Relaxed structures: Sn3Si5Ge8

In Sn3Si5Ge8, one Si atom in 10 (site 2 of 3) was replaced by B, Ga or In. All runs used one cell of 32 atoms, in which the atoms and the lattice relaxed.

Sn3Si5Ge8 (I-4), relaxed in r2SCAN:
{"group": "I-4", "cell": {"a": 5.765, "c": 22.89}, "sites": [["Ge", "8g", 0.2131, 0.2436, 0.6864], ["Ge", "8g", 0.2366, 0.2466, 0.4414], ["Si", "2d", 0, 0.5, 0.75], ["Si", "4e", 0, 0, 0.38], ["Si", "4f", 0, 0.5, 0.5021], ["Sn", "2c", 0, 0.5, 0.25], ["Sn", "4e", 0, 0, 0.1259]]}

Sn3Si5Ge8 (started in I-4), relaxed in PBEsol (doubtful: it relaxed to a cell whose proportions differ from the given one's by over 8%):
{"group": "C2", "cell": {"a": 8.14, "b": 22.827, "c": 5.757, "beta": 135.0}, "sites": [["Ge", "4c", 0.2116, 0.0637, 0.9543], ["Ge", "4c", 0.2367, 0.3085, 0.9843], ["Ge", "4c", 0.2427, 0.4364, 0.531], ["Ge", "4c", 0.2476, 0.1915, 0.5109], ["Si", "2a", 0, 0.2475, 0], ["Si", "2a", 0, 0.7524, 0], ["Si", "2a", 0, 0, 0], ["Si", "2b", 0, 0.1305, 0.5], ["Si", "2b", 0, 0.3695, 0.5], ["Sn", "2a", 0, 0.5, 0], ["Sn", "2b", 0, 0.6236, 0.5], ["Sn", "2b", 0, 0.8764, 0.5]]}

Sn3Si5Ge8 (I-4), relaxed in r2SCAN+rVV10:
{"group": "I-4", "cell": {"a": 5.746, "c": 22.814}, "sites": [["Ge", "8g", 0.2126, 0.2433, 0.6864], ["Ge", "8g", 0.2366, 0.247, 0.4414], ["Si", "2d", 0, 0.5, 0.75], ["Si", "4e", 0, 0, 0.3802], ["Si", "4f", 0, 0.5, 0.5022], ["Sn", "2c", 0, 0.5, 0.25], ["Sn", "4e", 0, 0, 0.1261]]}

B substituting for Si (site 2 of 3) in Sn3Si5Ge8 (I-4), 1 in 10, relaxed in r2SCAN:
32
Lattice="-5.6959 5.7044 0 -5.7196 -5.7281 0 -2.8598 -2.8641 11.3633" pbc="T T T"
Ge -4.515 1.467 1.382
Ge -6.888 4.225 1.382
Ge -4.505 -4.238 1.451
Ge -6.923 -1.501 1.451
Sn -8.562 -0.018 2.825
Sn -2.854 -0.006 2.773
Si -5.702 2.846 2.946
Si -5.714 -2.87 3.023
Ge -7.154 -4.262 4.396
Ge -10.012 -1.529 4.356
Ge -4.273 -1.478 4.396
Ge -7.111 1.493 4.356
Si -11.431 -0.078 5.695
Si -5.692 0.042 5.695
Si -8.614 -2.891 5.784
Si -8.51 2.855 5.784
Ge -4.353 -4.287 7.007
Ge -7.075 -1.453 7.007
Ge -10.21 -4.144 7.166
Ge -12.633 -1.62 7.166
B -11.421 -2.882 8.429
Si -5.714 -2.87 8.415
Sn -8.573 -5.734 8.482
Sn -8.562 -0.018 8.596
Ge -10.163 -1.779 9.756
Ge -6.96 1.743 9.756
Ge -7.128 -4.104 9.903
Ge -4.3 -1.636 9.903
Si -14.209 -2.892 11.315
Si -8.634 -2.872 11.315
Sn -11.399 -0.064 11.316
Sn -5.724 0.028 11.316

B substituting for Si (site 2 of 3) in Sn3Si5Ge8 (I-4), 1 in 10, relaxed in PBEsol (doubtful: it relaxed to a cell whose proportions differ from the given one's by over 8%):
32
Lattice="-5.6936 5.7002 0 -5.7073 -5.7138 0 -2.8537 -2.8569 11.3127" pbc="T T T"
Ge -4.507 -4.219 1.448
Ge -6.901 -1.502 1.448
Ge -4.524 1.473 1.372
Ge -6.87 4.22 1.372
Sn -2.85 -0.003 2.739
Sn -8.551 -0.01 2.795
Si -5.697 2.847 2.944
Si -5.704 -2.86 3.032
Ge -9.99 -1.517 4.341
Ge -7.112 1.496 4.341
Ge -7.151 -4.254 4.384
Ge -4.257 -1.466 4.384
Si -11.42 -0.073 5.666
Si -5.681 0.052 5.666
Si -8.602 -2.882 5.77
Si -8.5 2.861 5.77
Ge -4.343 -4.284 6.975
Ge -7.065 -1.437 6.975
Ge -10.2 -4.125 7.144
Ge -12.608 -1.609 7.144
Sn -8.558 -5.717 8.445
B -11.404 -2.867 8.378
Si -5.704 -2.86 8.362
Sn -8.551 -0.01 8.575
Ge -10.162 -1.78 9.706
Ge -6.94 1.76 9.706
Ge -7.11 -4.083 9.858
Ge -4.298 -1.638 9.858
Si -14.181 -2.874 11.255
Si -8.628 -2.86 11.255
Sn -11.383 -0.055 11.26
Sn -5.718 0.035 11.26

B substituting for Si (site 2 of 3) in Sn3Si5Ge8 (I-4), 1 in 10, relaxed in r2SCAN+rVV10:
32
Lattice="-5.6777 5.6856 0 -5.7013 -5.7091 0 -2.8506 -2.8546 11.3253" pbc="T T T"
Ge -4.494 -4.221 1.447
Ge -6.897 -1.499 1.447
Ge -4.505 1.464 1.376
Ge -6.863 4.21 1.376
Sn -8.534 -0.018 2.811
Sn -2.845 -0.006 2.756
Si -5.684 2.837 2.939
Si -5.695 -2.86 3.02
Ge -9.977 -1.524 4.341
Ge -7.091 1.488 4.341
Ge -7.135 -4.249 4.383
Ge -4.256 -1.472 4.383
Si -11.396 -0.079 5.673
Si -5.672 0.044 5.673
Si -8.587 -2.882 5.768
Si -8.482 2.846 5.768
Ge -4.339 -4.276 6.982
Ge -7.052 -1.445 6.982
Ge -10.179 -4.131 7.143
Ge -12.591 -1.614 7.143
B -11.385 -2.872 8.399
Si -5.695 -2.86 8.383
Sn -8.546 -5.715 8.455
Sn -8.534 -0.018 8.574
Ge -10.133 -1.776 9.722
Ge -6.935 1.74 9.722
Ge -7.104 -4.088 9.87
Ge -4.287 -1.633 9.87
Si -14.161 -2.882 11.275
Si -8.608 -2.863 11.275
Sn -11.363 -0.064 11.278
Sn -5.706 0.028 11.278

Ga substituting for Si (site 2 of 3) in Sn3Si5Ge8 (I-4), 1 in 10, relaxed in r2SCAN:
32
Lattice="-5.7622 5.7577 0 -5.7421 -5.7377 0 -2.8711 -2.8688 11.5641" pbc="T T T"
Si -5.732 0.022 0.012
Si -0.02 -0.012 0.012
Sn -8.616 2.897 0
Sn -2.899 2.871 0
Ge -4.512 -4.269 1.458
Ge -6.982 -1.459 1.458
Ge -4.506 1.466 1.51
Ge -7.008 4.301 1.51
Sn -8.628 0.015 2.866
Sn -2.876 0.005 2.925
Si -5.747 -2.864 2.969
Si -5.757 2.884 3.01
Ge -7.137 -4.198 4.416
Ge -10.081 -1.49 4.436
Ge -4.357 -1.53 4.416
Ge -7.175 1.521 4.436
Si -5.751 -5.723 5.727
Si -5.743 -0.005 5.727
Si -8.606 -2.866 5.818
Si -2.888 -2.862 5.818
Ge -10.119 -4.283 7.09
Ge -4.38 -4.286 7.147
Ge -12.88 -1.425 7.09
Ge -7.114 -1.441 7.147
Ga -11.499 -2.854 8.52
Si -5.747 -2.864 8.564
Sn -8.618 -5.733 8.66
Sn -8.628 0.015 8.71
Ge -7.152 -4.097 10.086
Ge -10.092 -1.642 10.137
Ge -4.342 -1.63 10.086
Ge -7.165 1.672 10.137

Ga substituting for Si (site 2 of 3) in Sn3Si5Ge8 (I-4), 1 in 10, relaxed in PBEsol (doubtful: it relaxed to a cell whose proportions differ from the given one's by over 8%):
32
Lattice="-5.7522 5.7508 0 -5.7294 -5.7279 0 -2.8647 -2.864 11.5393" pbc="T T T"
Si -5.721 0.023 0.011
Si -0.019 -0.012 0.011
Ge -4.508 -4.256 1.452
Ge -6.963 -1.46 1.452
Ge -4.505 1.468 1.51
Ge -6.988 4.294 1.51
Sn -8.611 0.017 2.849
Sn -2.87 0.006 2.915
Si -5.735 -2.858 2.968
Si -5.747 2.881 3.014
Ge -7.125 -4.187 4.409
Ge -10.055 -1.485 4.43
Ge -4.346 -1.529 4.409
Ge -7.167 1.52 4.43
Si -5.736 -5.711 5.708
Si -5.734 -0.005 5.708
Si -8.587 -2.858 5.813
Si -2.883 -2.858 5.813
Ge -10.097 -4.281 7.072
Ge -4.368 -4.286 7.134
Ge -12.854 -1.412 7.072
Ge -7.102 -1.43 7.134
Si -5.735 -2.858 8.535
Ga -11.476 -2.847 8.483
Sn -8.6 -5.722 8.65
Sn -8.611 0.017 8.709
Ge -7.133 -4.082 10.064
Ge -10.082 -1.649 10.113
Ge -4.337 -1.634 10.064
Ge -7.14 1.684 10.113
Sn -11.461 0.033 11.538
Sn -5.761 0.001 11.538

Ga substituting for Si (site 2 of 3) in Sn3Si5Ge8 (I-4), 1 in 10, relaxed in r2SCAN+rVV10:
32
Lattice="-5.7427 5.7386 0 -5.7231 -5.719 0 -2.8615 -2.8595 11.5274" pbc="T T T"
Si -5.714 0.022 0.012
Si -0.019 -0.012 0.012
Sn -8.586 2.887 0
Sn -2.889 2.861 0
Ge -4.499 -4.254 1.452
Ge -6.957 -1.455 1.452
Ge -4.494 1.463 1.505
Ge -6.982 4.285 1.505
Sn -8.599 0.015 2.854
Sn -2.866 0.005 2.913
Si -5.728 -2.855 2.961
Si -5.738 2.874 3.004
Ge -7.115 -4.184 4.402
Ge -10.045 -1.486 4.423
Ge -4.341 -1.526 4.402
Ge -7.153 1.515 4.423
Si -5.731 -5.704 5.707
Si -5.725 -0.006 5.707
Si -8.578 -2.856 5.802
Si -2.878 -2.853 5.802
Ge -10.085 -4.272 7.068
Ge -4.365 -4.275 7.125
Ge -12.837 -1.418 7.068
Ge -7.091 -1.434 7.125
Si -5.728 -2.855 8.534
Ga -11.461 -2.845 8.487
Sn -8.59 -5.714 8.637
Sn -8.599 0.015 8.688
Ge -7.127 -4.082 10.054
Ge -10.062 -1.641 10.103
Ge -4.329 -1.628 10.054
Ge -7.137 1.67 10.103

In substituting for Si (site 2 of 3) in Sn3Si5Ge8 (I-4), 1 in 10, relaxed in r2SCAN:
32
Lattice="-5.7827 5.7668 0 -5.7652 -5.7493 0 -2.8826 -2.8746 11.6621" pbc="T T T"
Sn -2.865 -2.846 0.03
Si -5.715 0.024 0.045
Si -0.059 -0.015 0.045
Sn -2.909 2.854 0.03
Ge -4.527 -4.287 1.457
Ge -7.012 -1.453 1.457
Ge -4.5 1.455 1.566
Ge -7.057 4.32 1.566
Si -5.77 -2.87 2.946
Sn -8.661 0.013 2.886
Sn -2.887 0.004 3.003
Si -5.778 2.888 3.042
Ge -7.137 -4.181 4.425
Ge -4.402 -1.56 4.425
Ge -10.117 -1.493 4.468
Ge -7.205 1.52 4.468
Si -5.769 -5.708 5.748
Si -5.77 -0.033 5.748
Si -8.607 -2.865 5.836
Si -2.932 -2.875 5.836
Ge -7.224 -7.13 7.046
Ge -10.081 -4.359 7.046
Ge -4.403 -4.295 7.211
Ge -7.136 -1.446 7.211
In -11.544 -2.861 8.588
Si -5.77 -2.87 8.638
Sn -8.652 -5.745 8.748
Sn -8.661 0.013 8.774
Ge -7.172 -4.104 10.175
Ge -4.368 -1.636 10.175
Ge -10.058 -1.588 10.315
Ge -7.264 1.614 10.315

In substituting for Si (site 2 of 3) in Sn3Si5Ge8 (I-4), 1 in 10, relaxed in PBEsol (doubtful: it relaxed to a cell whose proportions differ from the given one's by over 8%):
32
Lattice="-5.7656 5.7542 0 -5.7543 -5.7429 0 -2.8772 -2.8714 11.6357" pbc="T T T"
Sn -2.856 -2.84 0.029
Si -5.7 0.022 0.045
Si -0.06 -0.016 0.045
Sn -2.904 2.845 0.029
Ge -4.523 -4.279 1.448
Ge -6.991 -1.459 1.448
Ge -4.494 1.452 1.567
Ge -7.032 4.308 1.567
Si -5.757 -2.869 2.941
Sn -8.64 0.008 2.871
Sn -2.88 0.003 3.001
Si -5.763 2.88 3.045
Ge -7.123 -4.172 4.418
Ge -4.391 -1.565 4.418
Ge -10.089 -1.497 4.46
Ge -7.191 1.514 4.46
Si -5.754 -5.698 5.728
Si -5.761 -0.039 5.728
Si -8.585 -2.861 5.831
Si -2.929 -2.876 5.831
Ge -7.213 -7.113 7.024
Ge -10.056 -4.367 7.024
Ge -4.392 -4.299 7.197
Ge -7.123 -1.439 7.197
In -11.517 -2.863 8.551
Si -5.757 -2.869 8.606
Sn -8.634 -5.74 8.745
Sn -8.64 0.008 8.772
Ge -7.151 -4.091 10.152
Ge -4.364 -1.646 10.152
Ge -10.045 -1.604 10.286
Ge -7.234 1.621 10.286

In substituting for Si (site 2 of 3) in Sn3Si5Ge8 (I-4), 1 in 10, relaxed in r2SCAN+rVV10:
32
Lattice="-5.7615 5.7467 0 -5.7459 -5.7311 0 -2.873 -2.8655 11.6226" pbc="T T T"
Sn -2.854 -2.836 0.029
Si -5.694 0.024 0.044
Si -0.059 -0.016 0.044
Sn -2.899 2.844 0.029
Ge -4.514 -4.272 1.449
Ge -6.985 -1.451 1.449
Ge -4.486 1.451 1.562
Ge -7.03 4.304 1.562
Si -5.75 -2.862 2.936
Sn -8.631 0.012 2.873
Sn -2.877 0.004 2.994
Si -5.758 2.877 3.035
Ge -7.113 -4.166 4.411
Ge -4.386 -1.558 4.411
Ge -10.08 -1.49 4.453
Ge -7.181 1.513 4.453
Si -5.748 -5.688 5.727
Si -5.752 -0.035 5.727
Si -8.577 -2.856 5.82
Si -2.923 -2.868 5.82
Ge -7.2 -7.104 7.021
Ge -10.045 -4.351 7.021
Ge -4.387 -4.284 7.188
Ge -7.112 -1.439 7.188
In -11.503 -2.854 8.553
Si -5.75 -2.862 8.605
Sn -8.623 -5.727 8.725
Sn -8.631 0.012 8.75
Ge -7.145 -4.088 10.141
Ge -4.355 -1.635 10.141
Ge -10.026 -1.588 10.278
Ge -7.235 1.612 10.278
